Relaxed structures: RuNi2Cu2Al5

Films of RuNi2Cu2Al5 with (110) faces were cut to different thicknesses. Each has the bulk's composition, and bare surfaces. Indices refer to the conventional cell of the ordered crystal (P4/mmm). The in-plane lattice was held at the bulk's, and all atoms relaxed.

RuNi2Cu2Al5 (P4/mmm), relaxed in r2SCAN:
{"group": "P4/mmm", "cell": {"a": 2.955, "c": 14.381}, "sites": [["Al", "1b", 0, 0, 0.5], ["Al", "2g", 0, 0, 0.0985], ["Al", "2g", 0, 0, 0.3081], ["Cu", "2h", 0.5, 0.5, 0.2046], ["Ni", "2h", 0.5, 0.5, 0.4025], ["Ru", "1c", 0.5, 0.5, 0]]}

RuNi2Cu2Al5 (P4/mmm), relaxed in PBEsol:
{"group": "P4/mmm", "cell": {"a": 2.953, "c": 14.353}, "sites": [["Al", "1b", 0, 0, 0.5], ["Al", "2g", 0, 0, 0.0987], ["Al", "2g", 0, 0, 0.308], ["Cu", "2h", 0.5, 0.5, 0.2047], ["Ni", "2h", 0.5, 0.5, 0.4025], ["Ru", "1c", 0.5, 0.5, 0]]}

The (110) surface of RuNi2Cu2Al5 (P4/mmm), 4.2 Å film, relaxed in r2SCAN:
20
Lattice="14.3801 0 0 0 4.1794 0 0 0 15.0881" pbc="T T F"
Ru 0 0 6.441
Cu 2.93 0 6.437
Cu 11.45 0 6.437
Al 1.424 2.09 6.544
Al 4.409 2.09 6.513
Al 7.19 2.09 6.515
Al 9.971 2.09 6.513
Al 12.956 2.09 6.544
Ni 5.761 0 6.586
Ni 8.619 0 6.586
Al 1.424 0 8.544
Al 12.956 0 8.544
Ni 5.761 2.09 8.503
Ni 8.619 2.09 8.503
Al 4.409 0 8.575
Al 7.19 0 8.573
Al 9.971 0 8.575
Ru 0 2.09 8.648
Cu 2.93 2.09 8.651
Cu 11.45 2.09 8.651

The (110) surface of RuNi2Cu2Al5 (P4/mmm), 4.2 Å film, relaxed in PBEsol:
20
Lattice="14.3537 0 0 0 4.1758 0 0 0 15.0881" pbc="T T F"
Ru 0 0 6.45
Cu 2.913 0 6.441
Cu 11.441 0 6.441
Al 1.419 2.088 6.526
Al 4.391 2.088 6.5
Al 7.177 2.088 6.506
Al 9.963 2.088 6.5
Al 12.935 2.088 6.526
Ni 5.744 0 6.597
Ni 8.61 0 6.597
Ni 5.744 2.088 8.491
Ni 8.61 2.088 8.491
Al 1.419 0 8.562
Al 4.391 0 8.588
Al 7.177 0 8.583
Al 9.963 0 8.588
Al 12.935 0 8.562
Ru 0 2.088 8.638
Cu 2.913 2.088 8.647
Cu 11.441 2.088 8.647

The (110) surface of RuNi2Cu2Al5 (P4/mmm), 6.3 Å film, relaxed in r2SCAN:
30
Lattice="14.3801 0 0 0 4.1794 0 0 0 17.1763" pbc="T T F"
Al 1.437 2.09 6.432
Al 12.943 2.09 6.432
Ru 0 0 6.459
Cu 2.925 0 6.504
Cu 11.456 0 6.504
Al 4.422 2.09 6.475
Al 7.19 2.09 6.488
Al 9.959 2.09 6.475
Ni 5.767 0 6.673
Ni 8.613 0 6.673
Al 1.387 0 8.588
Al 4.355 0 8.588
Al 7.19 0 8.588
Al 10.025 0 8.588
Al 12.993 0 8.588
Ru 0 2.09 8.588
Cu 2.879 2.09 8.588
Ni 5.758 2.09 8.588
Ni 8.622 2.09 8.588
Cu 11.501 2.09 8.588
Ni 5.767 0 10.503
Ni 8.613 0 10.503
Ru 0 0 10.717
Cu 2.925 0 10.672
Cu 11.456 0 10.672
Al 1.437 2.09 10.744
Al 4.422 2.09 10.701
Al 7.19 2.09 10.688
Al 9.959 2.09 10.701
Al 12.943 2.09 10.744

The (110) surface of RuNi2Cu2Al5 (P4/mmm), 6.3 Å film, relaxed in PBEsol:
30
Lattice="14.3537 0 0 0 4.1758 0 0 0 17.1763" pbc="T T F"
Al 1.427 2.088 6.415
Al 12.927 2.088 6.415
Ru 0 0 6.474
Cu 2.91 0 6.496
Cu 11.443 0 6.496
Al 4.404 2.088 6.465
Al 7.177 2.088 6.493
Al 9.95 2.088 6.465
Ni 5.752 0 6.673
Ni 8.601 0 6.673
Al 1.391 0 8.588
Al 4.338 0 8.588
Al 7.177 0 8.588
Al 10.016 0 8.588
Al 12.963 0 8.588
Ru 0 2.088 8.588
Cu 2.867 2.088 8.588
Ni 5.735 2.088 8.588
Ni 8.619 2.088 8.588
Cu 11.486 2.088 8.588
Ni 5.752 0 10.503
Ni 8.601 0 10.503
Ru 0 0 10.702
Cu 2.91 0 10.68
Cu 11.443 0 10.68
Al 4.404 2.088 10.711
Al 7.177 2.088 10.684
Al 9.95 2.088 10.711
Al 1.427 2.088 10.761
Al 12.927 2.088 10.761

The (110) surface of RuNi2Cu2Al5 (P4/mmm), 8.4 Å film, relaxed in r2SCAN:
40
Lattice="14.3801 0 0 0 4.1794 0 0 0 19.2644" pbc="T T F"
Ru 0 0 6.406
Al 1.455 2.09 6.432
Al 12.925 2.09 6.432
Cu 2.944 0 6.466
Cu 11.436 0 6.466
Al 4.415 2.09 6.505
Al 7.19 2.09 6.549
Al 9.965 2.09 6.505
Ni 5.778 0 6.675
Ni 8.602 0 6.675
Al 1.383 0 8.494
Al 12.997 0 8.494
Al 4.371 0 8.571
Al 7.19 0 8.604
Al 10.009 0 8.571
Ru 0 2.09 8.587
Cu 2.881 2.09 8.667
Ni 5.757 2.09 8.654
Ni 8.623 2.09 8.654
Cu 11.499 2.09 8.667
Cu 2.881 0 10.597
Ni 5.757 0 10.61
Ni 8.623 0 10.61
Cu 11.499 0 10.597
Ru 0 0 10.678
Al 4.371 2.09 10.694
Al 7.19 2.09 10.661
Al 10.009 2.09 10.694
Al 1.383 2.09 10.771
Al 12.997 2.09 10.771
Ni 5.778 2.09 12.589
Ni 8.602 2.09 12.589
Al 7.19 0 12.715
Al 1.455 0 12.833
Al 4.415 0 12.759
Al 9.965 0 12.759
Al 12.925 0 12.833
Cu 2.944 2.09 12.798
Cu 11.436 2.09 12.798
Ru 0 2.09 12.859

The (110) surface of RuNi2Cu2Al5 (P4/mmm), 8.4 Å film, relaxed in PBEsol:
40
Lattice="14.3537 0 0 0 4.1758 0 0 0 19.2644" pbc="T T F"
Ru 0 0 6.421
Al 1.446 2.088 6.419
Al 12.907 2.088 6.419
Cu 2.932 0 6.468
Cu 11.422 0 6.468
Al 4.401 2.088 6.496
Al 7.177 2.088 6.546
Al 9.952 2.088 6.496
Ni 5.767 0 6.676
Ni 8.587 0 6.676
Al 1.385 0 8.501
Al 12.969 0 8.501
Al 4.358 0 8.573
Al 7.177 0 8.607
Al 9.995 0 8.573
Ru 0 2.088 8.591
Cu 2.873 2.088 8.661
Ni 5.743 2.088 8.651
Ni 8.611 2.088 8.651
Cu 11.48 2.088 8.661
Cu 2.873 0 10.603
Ni 5.743 0 10.613
Ni 8.611 0 10.613
Cu 11.48 0 10.603
Ru 0 0 10.674
Al 4.358 2.088 10.692
Al 7.177 2.088 10.657
Al 9.995 2.088 10.692
Al 1.385 2.088 10.763
Al 12.969 2.088 10.763
Ni 5.767 2.088 12.589
Ni 8.587 2.088 12.589
Al 7.177 0 12.718
Al 1.446 0 12.845
Al 4.401 0 12.768
Al 9.952 0 12.768
Al 12.907 0 12.845
Ru 0 2.088 12.844
Cu 2.932 2.088 12.797
Cu 11.422 2.088 12.797
